Relaxed structures: AuZn

In AuZn, every Zn atom was replaced by Mg, Cd or Lu. Each began in the structure of AuZn, and the atoms and the lattice relaxed within its symmetry.

AuLu (Pm-3m), relaxed in PBEsol (VASP) (doubtful):
{"group": "Pm-3m", "cell": {"a": 3.469}, "sites": [["Au", "1a", 0, 0, 0], ["Lu", "1b", 0.5, 0.5, 0.5]]}
